Relaxed structures: YMoN3

In YMoN3, every Y atom was replaced by Sc or Lu. Each began in the structure of YMoN3, and the atoms and the lattice relaxed within its symmetry.

YMoN3 (Cmcm), relaxed in PBEsol:
{"group": "Cmcm", "cell": {"a": 3.425, "b": 12.956, "c": 5.968}, "sites": [["Mo", "4c", 0, 0.4301, 0.75], ["N", "4c", 0, 0.002, 0.25], ["N", "8f", 0, 0.3401, 0.5179], ["Y", "4c", 0, 0.1854, 0.75]]}

ScMoN3 (Cmcm), held on the lattice of YMoN3, relaxed in r2SCAN:
{"group": "Cmcm", "cell": {"a": 3.435, "b": 13.1, "c": 6.018}, "sites": [["Mo", "4c", 0, 0.4242, 0.75], ["N", "4c", 0, 0.0055, 0.25], ["N", "8f", 0, 0.3356, 0.5143], ["Sc", "4c", 0, 0.1889, 0.75]]}

ScMoN3 (Cmcm), held on the lattice of YMoN3, relaxed in PBEsol:
{"group": "Cmcm", "cell": {"a": 3.425, "b": 12.955, "c": 5.968}, "sites": [["Mo", "4c", 0, 0.4258, 0.75], ["N", "4c", 0, 0.0036, 0.25], ["N", "8f", 0, 0.3354, 0.5135], ["Sc", "4c", 0, 0.1901, 0.75]]}
